Relaxed structures: Nb8V

In Nb8V, every Nb atom was replaced by Ti, Hf or Ta. Each began in the structure of Nb8V, and the atoms and the lattice relaxed within its symmetry.

Nb8V (I4/mmm), relaxed in PBEsol (VASP):
{"group": "I4/mmm", "cell": {"a": 9.725, "c": 3.235}, "sites": [["Nb", "8h", 0.1621, 0.1621, 0.5], ["Nb", "8i", 0, 0.3306, 0], ["V", "2a", 0, 0, 0]]}

Ti8V (I4/mmm), unstable to distortion according to a learned potential, relaxed in PBEsol (VASP):
{"group": "I4/mmm", "cell": {"a": 9.552, "c": 3.181}, "sites": [["Ti", "8h", 0.1576, 0.1576, 0.5], ["Ti", "8i", 0, 0.3337, 0], ["V", "2a", 0, 0, 0]]}

Hf8V (I4/mmm), held on the lattice of Nb8V, relaxed in PBEsol (VASP):
{"group": "I4/mmm", "cell": {"a": 9.725, "c": 3.235}, "sites": [["Hf", "8h", 0.1581, 0.1581, 0.5], ["Hf", "8i", 0, 0.3328, 0], ["V", "2a", 0, 0, 0]]}
